Relaxed structures from a DFT study of I on As's site in GaAs (F-43m)

They can include metastable forms and reference structures, such as a clean host or a free molecule. Learned potentials proposed many of the starting structures, and made any amorphous part.

A periodic cell (As26Ga27I, charge +2), relaxed in r2SCAN:
54
Lattice="-8.502 0 8.502 0 8.502 8.502 -8.502 8.502 0" pbc="T T T"
Ga -5.66 2.833 2.835
Ga -2.829 5.658 2.847
Ga -0.211 3.068 3.044
Ga -5.446 8.296 3.055
As -4.248 4.242 4.25
As -7.108 7.05 4.281
As -9.939 9.892 4.277
Ga -2.83 2.842 5.669
Ga -11.336 5.687 5.664
Ga -5.649 5.656 5.672
Ga -0.01 5.659 5.666
Ga -8.48 8.518 5.695
Ga -2.829 8.471 5.668
Ga -5.67 11.327 5.71
As -7.138 4.28 7.053
As -9.926 7.105 7.074
As -4.25 7.079 7.09
As -12.727 9.89 7.061
As -7.076 9.92 7.107
As -9.911 12.745 7.089
Ga -5.461 3.064 8.289
Ga -0.213 8.304 8.283
Ga -8.499 5.719 8.501
Ga -2.832 5.658 8.488
Ga -11.309 8.518 8.519
Ga -5.66 8.493 8.499
Ga -8.504 11.334 8.5
Ga -2.877 11.329 8.501
Ga -5.683 14.141 8.519
As -9.947 4.28 9.864
As -12.722 7.051 9.892
As -7.081 7.101 9.918
I -15.581 9.868 9.923
As -9.898 9.919 9.924
As -4.265 9.919 9.914
As -7.081 12.73 9.919
As -9.942 15.554 9.945
As -12.72 12.78 9.967
Ga -5.668 5.713 11.332
Ga -8.502 8.494 11.337
Ga -2.855 8.518 11.317
Ga -11.293 11.327 11.331
Ga -8.482 14.141 11.317
As -9.91 7.079 12.748
As -7.086 9.921 12.73
As -12.714 9.962 12.789
As -15.534 12.78 12.784
As -9.922 12.777 12.752
As -12.744 15.607 12.757
Ga -5.684 8.518 14.141
Ga -8.499 11.33 14.12
As -9.952 9.966 15.548
As -12.748 12.778 15.58
As -15.556 15.555 15.56

A periodic cell (As26Ga27I), relaxed in r2SCAN:
54
Lattice="-8.502 0 8.502 0 8.502 8.502 -8.502 8.502 0" pbc="T T T"
Ga -8.5 5.672 2.858
Ga -0.141 3.001 2.985
Ga -4.79 7.57 3.703
As -4.278 4.287 4.218
As -7.169 7.081 4.294
As -9.953 9.931 4.268
Ga -2.865 2.893 5.636
Ga -5.724 5.667 5.673
Ga -8.528 8.504 5.679
As -12.737 9.931 7.048
As -7.144 4.237 7.09
As -9.94 7.099 7.058
As -4.293 7.107 7.078
As -7.111 9.945 7.073
As -9.936 12.791 7.065
Ga -0.151 8.389 8.349
Ga -5.521 3.004 8.355
Ga -14.143 5.672 8.503
Ga -8.517 5.689 8.483
Ga -2.858 5.712 8.47
Ga -11.32 8.505 8.469
Ga -5.695 8.525 8.487
Ga -8.515 11.377 8.485
As -12.701 7.079 9.828
As -9.903 4.232 9.857
As -7.105 7.107 9.897
As -9.927 9.946 9.889
As -4.275 9.943 9.897
As -12.728 12.795 9.938
As -7.095 12.785 9.905
As -9.938 15.583 9.933
I -15.452 9.792 10.055
Ga -11.323 5.661 11.271
Ga -5.687 5.711 11.315
Ga -8.516 8.524 11.308
Ga -2.858 8.54 11.309
Ga -11.329 11.338 11.342
Ga -5.681 11.36 11.32
As -9.925 7.106 12.708
As -7.104 9.943 12.725
As -12.774 9.984 12.725
As -9.941 12.766 12.739
As -12.764 15.619 12.738
As -15.563 12.795 12.778
Ga -8.531 5.713 14.143
Ga -11.383 8.511 14.122
Ga -5.692 8.539 14.142
Ga -8.528 11.34 14.142
Ga -11.355 14.183 14.149
Ga -14.158 11.336 14.173
As -9.953 9.942 15.546
As -12.762 12.763 15.566
As -15.57 15.584 15.566
Ga -11.358 11.338 16.976

A periodic cell (As26Ga27I, charge +1, atomic moments summing to 0.5 μB), relaxed in r2SCAN:
54
Lattice="-8.502 0 8.502 0 8.502 8.502 -8.502 8.502 0" pbc="T T T"
Ga -0.165 3.021 3.006
Ga -5.11 7.927 3.387
As -4.265 4.271 4.231
As -7.154 7.043 4.308
As -9.949 9.916 4.266
Ga -2.852 2.87 5.648
Ga -5.683 5.658 5.678
Ga -8.516 8.513 5.683
Ga -5.67 11.336 5.688
As -7.133 4.256 7.078
As -9.936 7.104 7.066
As -4.269 7.097 7.077
As -12.737 9.918 7.051
As -7.101 9.933 7.08
As -9.928 12.769 7.073
Ga -5.499 3.023 8.33
Ga -0.171 8.348 8.327
Ga -8.512 5.701 8.489
Ga -2.849 5.687 8.476
Ga -11.32 8.514 8.483
Ga -5.681 8.516 8.488
Ga -2.861 11.341 8.49
Ga -8.512 11.355 8.489
Ga -5.668 14.156 8.501
As -12.69 7.042 9.846
As -9.917 4.253 9.87
As -7.097 7.106 9.903
As -9.922 9.934 9.899
As -4.269 9.934 9.903
As -12.73 12.788 9.946
As -7.094 12.762 9.908
As -9.944 15.571 9.935
I -15.491 9.808 10.014
Ga -11.32 5.656 11.315
Ga -5.68 5.712 11.32
Ga -8.515 8.516 11.318
Ga -2.859 8.529 11.314
Ga -11.314 11.338 11.328
Ga -5.676 11.351 11.324
Ga -8.5 14.157 11.332
As -9.924 7.096 12.731
As -7.099 9.935 12.73
As -9.934 12.769 12.742
As -12.758 15.61 12.745
As -12.712 9.982 12.789
As -15.554 12.788 12.777
Ga -5.688 8.529 14.139
Ga -8.512 11.342 14.136
Ga -8.525 5.686 14.153
Ga -11.333 8.501 14.169
Ga -11.347 14.187 14.156
As -9.935 9.957 15.565
As -12.758 12.767 15.572
As -15.567 15.571 15.559

A periodic cell (As63Ga64I, charge +2), relaxed in r2SCAN:
128
Lattice="-11.336 0 11.336 0 11.336 11.336 -11.336 11.336 0" pbc="T T T"
Ga -5.679 2.841 2.84
Ga -8.496 5.658 2.84
Ga -2.862 5.696 2.849
Ga -5.642 8.475 2.849
Ga -0.236 3.075 3.069
Ga -8.274 11.111 3.063
As -4.256 4.252 4.252
As -7.083 7.079 4.253
As -9.945 9.882 4.292
As -12.792 12.729 4.29
Ga -8.497 2.841 5.657
Ga -2.861 2.849 5.696
Ga -5.665 5.67 5.672
Ga -0.015 5.695 5.697
Ga -14.169 8.507 5.667
Ga -8.488 8.475 5.696
Ga -2.837 8.497 5.672
Ga -11.325 11.349 5.705
Ga -5.64 11.32 5.696
Ga -8.509 14.164 5.706
As -7.084 4.251 7.08
As -9.935 7.086 7.086
As -4.251 7.083 7.086
As -12.755 9.921 7.086
As -7.083 9.916 7.091
As -15.587 12.74 7.085
As -9.916 12.755 7.109
As -12.754 15.588 7.092
Ga -5.642 2.849 8.476
Ga -14.172 5.673 8.5
Ga -8.488 5.695 8.475
Ga -2.837 5.67 8.5
Ga -17.006 8.507 8.503
Ga -11.334 8.513 8.508
Ga -5.665 8.497 8.5
Ga -0.015 8.475 8.476
Ga -14.163 11.341 8.51
Ga -8.494 11.33 8.513
Ga -2.862 11.32 8.475
Ga -11.341 14.177 8.514
Ga -5.676 14.17 8.509
Ga -8.505 16.999 8.511
As -9.949 4.295 9.879
As -12.758 7.093 9.915
As -7.084 7.089 9.918
As -15.586 9.921 9.917
As -9.918 9.924 9.922
As -4.256 9.917 9.918
As -18.383 12.728 9.88
As -12.749 12.755 9.923
As -7.088 12.754 9.922
As -15.581 15.587 9.919
As -9.919 15.585 9.923
As -12.754 18.415 9.918
Ga -8.268 3.075 11.1
Ga -0.231 11.11 11.105
Ga -11.33 5.711 11.343
Ga -5.64 5.695 11.322
Ga -14.165 8.514 11.338
Ga -8.495 8.514 11.329
Ga -2.861 8.475 11.322
Ga -16.969 11.348 11.348
Ga -11.333 11.34 11.34
Ga -5.678 11.33 11.329
Ga -14.159 14.177 11.332
Ga -8.505 14.167 11.34
Ga -2.872 14.165 11.342
Ga -11.342 16.994 11.331
Ga -5.678 17 11.338
Ga -8.512 19.805 11.346
As -12.793 4.294 12.724
As -15.586 7.086 12.738
As -18.381 9.882 12.728
As -9.92 7.111 12.753
As -12.75 9.924 12.754
As -7.088 9.924 12.752
I -21.257 12.765 12.753
As -15.565 12.755 12.756
As -9.919 12.753 12.754
As -4.274 12.756 12.75
As -18.382 15.63 12.782
As -12.749 15.584 12.754
As -7.088 15.585 12.753
As -15.588 18.422 12.769
As -9.919 18.4 12.754
As -12.793 21.218 12.779
Ga -8.511 5.711 14.162
Ga -11.344 8.514 14.177
Ga -5.674 8.513 14.168
Ga -14.16 11.33 14.178
Ga -8.505 11.34 14.167
Ga -2.87 11.349 14.159
Ga -16.968 14.164 14.164
Ga -11.333 14.167 14.168
Ga -14.162 16.999 14.168
Ga -11.326 19.806 14.16
As -12.754 7.09 15.589
As -15.582 9.916 15.589
As -9.92 9.924 15.584
As -18.381 12.78 15.628
As -12.751 12.754 15.584
As -7.088 12.755 15.583
As -21.227 15.63 15.627
As -15.585 15.594 15.59
As -9.919 15.585 15.583
As -18.417 18.428 15.59
As -12.755 18.423 15.588
As -15.588 21.257 15.589
Ga -8.505 8.513 16.998
Ga -11.344 11.33 16.993
Ga -5.676 11.341 16.996
Ga -14.164 14.17 16.996
Ga -17.004 17.009 17.005
Ga -11.334 17 16.995
As -12.754 9.917 18.416
As -15.587 12.769 18.421
As -9.923 12.756 18.398
As -18.418 15.594 18.424
As -12.758 15.595 18.417
As -21.24 18.422 18.421
As -15.588 18.428 18.42
As -18.419 21.257 18.419
Ga -8.514 11.349 19.801
Ga -11.331 14.165 19.799
As -12.794 12.782 21.214
As -21.229 21.218 21.215
As -15.591 15.595 21.251
As -18.42 18.423 21.253

A periodic cell (As63Ga64I), relaxed in r2SCAN:
128
Lattice="-11.336 0 11.336 0 11.336 11.336 -11.336 11.336 0" pbc="T T T"
Ga -5.653 5.653 0.006
Ga -8.469 8.467 0.001
Ga -5.671 2.84 2.84
Ga -8.487 5.661 2.848
Ga -2.837 5.67 2.842
Ga -11.332 8.467 2.865
Ga -0.164 2.997 3.025
Ga -7.643 10.478 3.691
As -7.086 7.089 4.248
As -4.25 4.251 4.258
As -9.991 9.907 4.258
As -12.778 12.724 4.301
Ga -8.494 2.839 5.663
Ga -2.848 2.848 5.691
Ga -11.327 5.654 5.681
Ga -5.677 5.677 5.657
Ga -0.009 5.687 5.691
Ga -14.157 8.491 5.678
Ga -8.533 8.507 5.663
Ga -16.998 11.336 5.672
Ga -11.33 11.303 5.702
Ga -8.473 14.166 5.7
As -7.077 4.25 7.084
As -9.915 7.06 7.102
As -4.252 7.088 7.082
As -12.755 9.906 7.109
As -7.086 9.916 7.084
As -15.576 12.743 7.094
As -9.913 12.748 7.095
As -12.747 15.586 7.098
Ga -5.644 2.848 8.487
Ga -8.492 5.669 8.498
Ga -2.836 5.675 8.499
Ga -16.992 8.491 8.513
Ga -11.323 8.486 8.509
Ga -5.676 8.509 8.495
Ga -0.008 8.484 8.49
Ga -14.157 11.321 8.514
Ga -8.489 11.32 8.507
Ga -2.839 11.322 8.495
Ga -11.325 14.164 8.51
Ga -5.654 14.15 8.503
Ga -8.484 16.991 8.513
As -9.933 4.258 9.906
As -12.749 7.078 9.921
As -7.077 7.082 9.918
As -15.561 9.905 9.915
As -9.919 9.919 9.923
As -4.248 9.909 9.919
As -18.369 12.723 9.891
As -12.749 12.75 9.921
As -7.087 12.751 9.922
As -15.573 15.586 9.923
As -9.914 15.588 9.922
As -12.746 18.411 9.924
Ga -8.309 2.996 11.171
Ga -0.157 11.149 11.176
Ga -11.324 5.685 11.347
Ga -5.644 5.687 11.326
Ga -14.161 8.485 11.347
Ga -8.494 8.505 11.328
Ga -2.844 8.484 11.326
Ga -16.968 11.303 11.34
Ga -11.332 11.335 11.338
Ga -5.674 11.326 11.325
Ga -14.16 14.164 11.345
Ga -8.499 14.168 11.337
Ga -2.854 14.153 11.344
Ga -11.324 17.002 11.346
As -12.764 4.258 12.738
As -18.413 9.908 12.679
As -15.569 7.061 12.754
As -9.912 7.097 12.758
As -12.747 9.918 12.75
As -7.08 9.913 12.756
I -21.173 12.671 12.834
As -15.575 12.748 12.757
As -9.912 12.749 12.758
As -4.266 12.744 12.757
As -18.373 15.615 12.778
As -12.748 15.588 12.756
As -7.084 15.581 12.753
As -15.573 18.415 12.766
As -9.908 18.415 12.761
As -12.777 21.212 12.784
Ga -17.007 8.508 14.137
Ga -8.501 5.684 14.17
Ga -11.343 8.505 14.176
Ga -14.163 11.321 14.18
Ga -8.499 11.332 14.172
Ga -2.849 11.338 14.171
Ga -16.97 14.166 14.197
Ga -11.333 14.168 14.17
Ga -14.157 16.991 14.186
Ga -16.997 19.835 14.173
As -12.751 7.082 15.593
As -15.585 9.916 15.583
As -9.914 9.913 15.59
As -7.08 12.748 15.59
As -18.416 12.831 15.589
As -12.748 12.752 15.582
As -21.228 15.615 15.633
As -15.563 15.587 15.598
As -9.917 15.58 15.586
As -18.41 18.416 15.596
As -12.755 18.396 15.601
As -15.579 21.246 15.598
Ga -14.175 8.509 16.994
Ga -11.345 11.326 16.996
Ga -17.025 11.354 16.98
Ga -14.167 14.15 17.016
Ga -16.994 16.988 17.012
Ga -19.834 19.834 17.009
As -12.75 9.909 18.421
As -15.574 12.736 18.432
As -9.913 12.743 18.404
As -18.408 15.587 18.443
As -12.751 15.574 18.421
As -21.24 18.415 18.433
As -15.581 18.412 18.426
As -18.408 21.246 18.426
Ga -8.5 11.337 19.821
Ga -11.326 14.153 19.816
Ga -14.164 16.991 19.842
As -12.764 12.762 21.241
As -21.222 21.211 21.228
As -15.583 15.574 21.254
As -18.405 18.396 21.251

A periodic cell (As63Ga64I, charge +1, atomic moments summing to 0.5 μB), relaxed in r2SCAN:
128
Lattice="-11.336 0 11.336 0 11.336 11.336 -11.336 11.336 0" pbc="T T T"
Ga -5.66 5.657 0.004
Ga -5.676 2.837 2.838
Ga -8.491 5.66 2.845
Ga -2.84 5.673 2.848
Ga -0.184 3.02 3.028
Ga -7.923 10.757 3.413
As -7.086 7.09 4.249
As -4.256 4.249 4.253
As -9.982 9.868 4.299
As -12.784 12.729 4.289
Ga -5.669 0.002 5.666
Ga -8.498 2.837 5.659
Ga -2.853 2.848 5.691
Ga -11.331 5.657 5.675
Ga -5.672 5.676 5.663
Ga -0.01 5.689 5.693
Ga -14.164 8.497 5.672
Ga -8.513 8.479 5.691
Ga -11.336 11.332 5.705
Ga -8.498 14.168 5.705
As -7.082 4.25 7.078
As -9.923 7.063 7.105
As -4.253 7.088 7.082
As -12.755 9.91 7.099
As -7.084 9.917 7.079
As -15.582 12.741 7.089
As -9.914 12.748 7.101
As -12.75 15.586 7.095
Ga -5.646 2.848 8.482
Ga -14.168 5.665 8.503
Ga -8.487 5.674 8.495
Ga -2.837 5.673 8.498
Ga -16.999 8.498 8.507
Ga -11.329 8.495 8.511
Ga -5.672 8.504 8.496
Ga -0.011 8.48 8.484
Ga -14.158 11.332 8.512
Ga -8.49 11.323 8.509
Ga -2.84 11.318 8.495
Ga -11.333 14.169 8.511
Ga -5.661 14.162 8.511
Ga -8.496 16.992 8.513
As -9.94 4.271 9.897
As -12.751 7.08 9.92
As -7.082 7.088 9.922
As -15.572 9.911 9.916
As -9.918 9.918 9.921
As -4.254 9.913 9.921
As -18.382 12.729 9.886
As -12.746 12.752 9.925
As -7.085 12.752 9.92
As -15.577 15.586 9.921
As -9.916 15.581 9.926
As -12.75 18.413 9.921
Ga -8.308 3.02 11.15
Ga -0.183 11.143 11.151
Ga -11.325 5.692 11.347
Ga -5.643 5.689 11.325
Ga -14.16 8.495 11.342
Ga -8.497 8.509 11.333
Ga -2.852 8.48 11.325
Ga -16.967 11.332 11.334
Ga -11.331 11.334 11.34
Ga -5.676 11.329 11.33
Ga -14.161 14.169 11.338
Ga -8.499 14.166 11.341
Ga -2.858 14.158 11.345
Ga -11.333 16.997 11.338
Ga -8.497 19.8 11.334
As -12.774 4.271 12.732
As -15.567 7.064 12.749
As -18.372 9.869 12.69
As -9.914 7.099 12.757
As -12.751 9.918 12.753
As -7.085 9.919 12.755
I -21.207 12.703 12.8
As -15.57 12.748 12.757
As -4.266 12.749 12.754
As -9.918 12.752 12.754
As -18.382 15.618 12.776
As -12.745 15.582 12.755
As -7.084 15.585 12.753
As -15.581 18.419 12.768
As -9.913 18.406 12.758
As -12.784 21.219 12.778
Ga -8.504 5.691 14.168
Ga -16.98 8.479 14.159
Ga -11.339 8.51 14.175
Ga -5.669 8.506 14.171
Ga -14.163 11.324 14.18
Ga -8.503 11.338 14.168
Ga -2.858 11.341 14.166
Ga -16.967 14.168 14.173
Ga -11.331 14.166 14.172
Ga -14.158 16.993 14.175
Ga -11.337 19.8 14.174
As -12.749 7.087 15.589
As -15.591 9.917 15.587
As -9.916 9.919 15.586
As -18.37 12.814 15.637
As -12.751 12.751 15.586
As -7.084 12.75 15.586
As -21.231 15.618 15.625
As -15.571 15.587 15.594
As -9.918 15.585 15.587
As -18.414 18.42 15.593
As -12.755 18.406 15.596
As -15.584 21.25 15.594
Ga -14.174 8.504 16.999
Ga -8.501 8.505 17.002
Ga -16.98 11.344 17.027
Ga -11.341 11.329 16.995
Ga -14.161 14.162 17.01
Ga -17.001 16.995 17.006
As -12.75 9.914 18.416
As -9.917 12.749 18.404
As -15.565 12.754 18.442
As -18.412 15.587 18.436
As -12.753 15.584 18.424
As -21.239 18.419 18.426
As -15.587 18.417 18.421
As -18.413 21.25 18.422
Ga -8.505 11.341 19.812
Ga -11.327 14.158 19.812
As -12.774 12.772 21.232
As -21.228 21.218 21.223
As -15.582 15.584 21.254
As -18.41 18.405 21.252

A periodic cell (As26Ga27I), relaxed in r2SCAN:
54
Lattice="-8.502 0 8.502 0 8.502 8.502 -8.502 8.502 0" pbc="T T T"
Ga -8.484 5.692 2.815
Ga -2.877 5.669 2.827
Ga -0.182 3.044 2.958
Ga -5.523 8.331 3.011
As -4.245 4.223 4.218
As -9.886 9.88 4.198
As -7.04 6.994 4.321
Ga -8.462 8.493 5.638
Ga -11.333 11.266 5.615
Ga -0.068 5.673 5.651
Ga -2.881 8.492 5.652
Ga -5.694 11.35 5.658
Ga -5.623 5.521 5.792
As -9.929 7.127 7.046
As -12.755 9.867 7.024
As -4.273 7.115 7.092
As -7.102 9.938 7.067
As -9.968 12.748 7.051
As -7.218 4.2 7.162
Ga -4.829 3.688 7.607
Ga -0.202 8.365 8.29
Ga -2.9 5.642 8.506
Ga -8.557 5.713 8.469
Ga -11.343 8.532 8.454
Ga -5.696 8.52 8.481
Ga -2.888 11.35 8.464
Ga -8.531 11.369 8.458
As -9.993 4.306 9.861
As -12.749 7.088 9.875
As -7.13 7.115 9.899
I -15.545 9.948 9.852
As -4.276 9.933 9.886
As -9.947 9.951 9.882
As -7.101 12.768 9.888
As -9.941 15.572 9.894
As -12.826 12.765 9.957
Ga -5.691 5.724 11.316
Ga -8.535 8.544 11.308
Ga -2.845 8.524 11.273
Ga -11.347 11.392 11.285
Ga -5.676 11.357 11.305
As -9.951 7.108 12.718
As -12.74 9.971 12.746
As -7.111 9.952 12.722
As -9.935 12.796 12.71
As -12.768 15.628 12.706
As -15.587 12.816 12.764
Ga -5.682 8.528 14.11
Ga -8.524 11.389 14.123
Ga -11.345 14.22 14.123
As -9.982 9.966 15.51
As -12.77 12.799 15.542
As -15.599 15.584 15.516
Ga -14.204 14.186 16.979

A periodic cell (As26Ga27I, charge +2), relaxed in HSE06:
54
Lattice="-8.502 0 8.502 0 8.502 8.502 -8.502 8.502 0" pbc="T T T"
Ga -5.664 2.831 2.835
Ga -2.832 5.66 2.847
Ga -0.214 3.07 3.047
Ga -5.446 8.292 3.053
As -4.248 4.24 4.251
As -7.108 7.059 4.279
As -9.934 9.895 4.271
Ga -11.335 5.684 5.665
Ga -5.652 5.66 5.667
Ga -0.009 5.66 5.67
Ga -8.486 8.518 5.696
Ga -2.83 8.475 5.668
Ga -11.332 11.338 5.668
Ga -5.671 11.328 5.706
As -7.127 4.278 7.053
As -9.922 7.098 7.081
As -4.25 7.078 7.089
As -12.731 9.896 7.064
As -7.077 9.918 7.101
As -9.915 12.744 7.087
Ga -5.455 3.067 8.285
Ga -0.215 8.297 8.281
Ga -8.496 5.71 8.503
Ga -2.829 5.661 8.491
Ga -11.309 8.518 8.514
Ga -5.662 8.497 8.501
Ga -8.5 11.333 8.501
Ga -2.87 11.33 8.503
Ga -5.681 14.145 8.515
As -9.946 4.279 9.873
As -12.722 7.057 9.892
As -7.083 7.098 9.917
I -15.579 9.879 9.925
As -9.902 9.919 9.922
As -4.26 9.921 9.915
As -7.081 12.736 9.919
As -9.941 15.561 9.946
As -12.722 12.779 9.96
Ga -5.671 5.708 11.329
Ga -8.5 8.497 11.336
Ga -2.857 8.518 11.322
Ga -11.298 11.327 11.329
Ga -8.484 14.145 11.32
As -7.086 9.92 12.738
As -9.911 7.079 12.75
As -12.719 9.955 12.786
As -15.541 12.779 12.782
As -9.921 12.771 12.751
As -12.748 15.599 12.753
Ga -5.678 8.517 14.14
Ga -8.497 11.331 14.126
As -9.947 9.959 15.553
As -12.75 12.771 15.583
As -15.557 15.562 15.559

A periodic cell (As26Ga27I, charge +1, net moment 1 μB), relaxed in HSE06:
54
Lattice="-8.502 0 8.502 0 8.502 8.502 -8.502 8.502 0" pbc="T T T"
Ga -5.667 2.853 2.831
Ga -0.156 3.011 2.986
Ga -5.106 7.924 3.391
As -4.259 4.282 4.238
As -7.164 7.057 4.298
As -9.942 9.915 4.261
Ga -2.852 2.862 5.648
Ga -5.693 5.668 5.668
Ga -8.517 8.517 5.69
Ga -5.674 11.335 5.694
As -7.137 4.26 7.075
As -9.935 7.098 7.066
As -4.264 7.093 7.067
As -12.744 9.916 7.057
As -7.098 9.93 7.09
As -9.931 12.77 7.07
Ga -5.517 3.013 8.339
Ga -0.158 8.364 8.339
Ga -8.507 5.704 8.494
Ga -2.848 5.686 8.481
Ga -11.312 8.519 8.482
Ga -5.674 8.508 8.485
Ga -2.865 11.335 8.495
Ga -8.514 11.355 8.486
Ga -5.673 14.151 8.505
As -12.7 7.057 9.836
As -9.921 4.257 9.866
As -7.095 7.111 9.906
As -9.912 9.931 9.902
As -4.276 9.933 9.905
As -7.091 12.75 9.91
As -12.735 12.783 9.946
As -9.937 15.577 9.936
I -15.47 9.788 10.033
Ga -11.331 5.665 11.305
Ga -5.682 5.712 11.319
Ga -8.517 8.508 11.326
Ga -2.861 8.531 11.311
Ga -11.308 11.337 11.324
Ga -8.497 14.152 11.328
As -9.934 7.092 12.736
As -7.096 9.934 12.722
As -9.93 12.768 12.743
As -12.758 15.611 12.745
As -12.724 9.992 12.777
As -15.554 12.782 12.771
Ga -5.691 8.531 14.137
Ga -8.507 11.336 14.133
Ga -8.519 5.686 14.153
Ga -11.342 8.512 14.16
Ga -11.348 14.183 14.156
As -9.935 9.959 15.565
As -12.757 12.766 15.575
As -15.565 15.577 15.566

A periodic cell (As26Ga27I), relaxed in HSE06:
54
Lattice="-8.502 0 8.502 0 8.502 8.502 -8.502 8.502 0" pbc="T T T"
Ga -5.672 2.858 2.826
Ga -8.496 5.67 2.856
Ga -0.134 2.994 2.971
Ga -4.815 7.602 3.679
As -4.272 4.293 4.224
As -7.176 7.095 4.283
As -9.948 9.929 4.265
Ga -2.865 2.884 5.635
Ga -5.727 5.678 5.659
Ga -8.527 8.506 5.682
As -7.144 4.242 7.087
As -9.941 7.101 7.059
As -4.29 7.107 7.068
As -12.74 9.93 7.053
As -7.106 9.942 7.076
As -9.934 12.782 7.067
Ga -5.534 2.996 8.362
Ga -0.143 8.395 8.355
Ga -14.145 5.67 8.506
Ga -8.515 5.692 8.484
Ga -2.86 5.708 8.468
Ga -11.318 8.508 8.472
Ga -5.687 8.519 8.487
Ga -8.51 11.37 8.49
As -12.713 7.094 9.822
As -9.906 4.238 9.858
As -7.102 7.108 9.9
As -9.924 9.943 9.894
As -4.274 9.942 9.899
As -12.729 12.79 9.937
As -7.09 12.779 9.912
As -9.935 15.581 9.93
I -15.427 9.759 10.079
Ga -11.338 5.674 11.268
Ga -5.685 5.709 11.316
Ga -8.516 8.518 11.314
Ga -2.857 8.537 11.308
Ga -11.328 11.336 11.342
As -9.936 7.106 12.711
As -7.103 9.942 12.725
As -12.786 9.993 12.714
As -9.938 12.767 12.735
As -12.761 15.616 12.742
As -15.563 12.791 12.777
Ga -8.533 5.709 14.141
Ga -11.392 8.523 14.113
Ga -5.693 8.537 14.142
Ga -8.526 11.339 14.142
Ga -14.158 11.334 14.175
Ga -11.352 14.179 14.153
As -9.951 9.942 15.548
As -12.766 12.764 15.568
As -15.572 15.581 15.569
Ga -11.357 11.337 16.978

A periodic cell (As26Ga27I, charge +2), relaxed in DD-RSH-CAM:
54
Lattice="-8.502 0 8.502 0 8.502 8.502 -8.502 8.502 0" pbc="T T T"
Ga -5.662 2.832 2.836
Ga -2.831 5.659 2.843
Ga -0.207 3.064 3.04
Ga -5.45 8.297 3.049
As -4.246 4.242 4.253
As -7.111 7.061 4.277
As -9.93 9.892 4.268
Ga -11.335 5.685 5.665
Ga -5.655 5.659 5.667
Ga -8.485 8.518 5.696
Ga -2.83 8.477 5.668
Ga -11.332 11.334 5.668
Ga -5.672 11.328 5.709
Ga -8.507 14.161 5.67
As -7.132 4.276 7.056
As -9.922 7.099 7.08
As -4.249 7.076 7.088
As -12.735 9.893 7.068
As -7.077 9.918 7.103
As -9.916 12.745 7.085
Ga -5.463 3.061 8.292
Ga -0.211 8.303 8.286
Ga -8.497 5.712 8.503
Ga -11.308 8.519 8.515
Ga -5.661 8.496 8.501
Ga -8.501 11.334 8.499
Ga -2.873 11.33 8.503
Ga -5.682 14.144 8.516
Ga -11.331 14.162 8.495
As -9.943 4.276 9.869
As -12.725 7.059 9.889
As -7.083 7.099 9.917
I -15.579 9.881 9.926
As -9.9 9.918 9.922
As -4.262 9.921 9.915
As -7.081 12.733 9.919
As -9.938 15.563 9.948
As -12.725 12.776 9.964
Ga -5.671 5.709 11.329
Ga -8.501 8.496 11.337
Ga -2.857 8.518 11.321
Ga -11.295 11.327 11.329
Ga -8.483 14.143 11.319
As -7.086 9.92 12.736
As -9.912 7.077 12.751
As -12.72 9.96 12.785
As -15.537 12.777 12.779
As -9.922 12.773 12.751
As -12.747 15.6 12.753
Ga -5.679 8.518 14.14
Ga -8.497 11.331 14.124
As -9.946 9.963 15.554
As -12.749 12.773 15.583
As -15.554 15.564 15.562

A periodic cell (As26Ga27I, charge +1, net moment 1 μB), relaxed in DD-RSH-CAM:
54
Lattice="-8.502 0 8.502 0 8.502 8.502 -8.502 8.502 0" pbc="T T T"
Ga -5.665 2.853 2.833
Ga -0.144 3.001 2.976
Ga -5.108 7.926 3.389
As -4.259 4.285 4.238
As -7.168 7.061 4.295
As -9.94 9.916 4.255
Ga -2.853 2.859 5.647
Ga -5.696 5.668 5.667
Ga -8.518 8.521 5.69
Ga -5.678 11.336 5.695
As -7.139 4.257 7.078
As -9.936 7.099 7.066
As -4.265 7.093 7.065
As -12.749 9.916 7.06
As -7.098 9.93 7.092
As -9.933 12.771 7.068
Ga -0.149 8.374 8.348
Ga -5.527 3.003 8.35
Ga -8.507 5.705 8.494
Ga -2.848 5.687 8.483
Ga -11.313 8.524 8.481
Ga -5.673 8.507 8.486
Ga -2.865 11.335 8.495
Ga -8.516 11.357 8.485
Ga -5.676 14.15 8.504
As -12.704 7.06 9.832
As -9.917 4.254 9.863
As -7.095 7.111 9.906
As -9.91 9.931 9.902
As -4.277 9.933 9.905
As -7.091 12.747 9.911
As -12.738 12.781 9.947
As -9.935 15.581 9.936
I -15.451 9.77 10.052
Ga -11.331 5.665 11.301
Ga -5.682 5.713 11.319
Ga -8.517 8.507 11.327
Ga -2.862 8.531 11.311
Ga -11.307 11.338 11.321
Ga -8.498 14.151 11.325
As -9.936 7.092 12.735
As -7.096 9.934 12.721
As -9.93 12.769 12.743
As -12.757 15.612 12.745
As -12.728 9.998 12.773
As -15.553 12.781 12.768
Ga -5.691 8.531 14.136
Ga -8.507 11.336 14.132
Ga -8.517 5.687 14.153
Ga -11.345 8.514 14.158
Ga -11.348 14.183 14.155
As -9.934 9.96 15.566
As -12.758 12.767 15.576
As -15.565 15.581 15.568
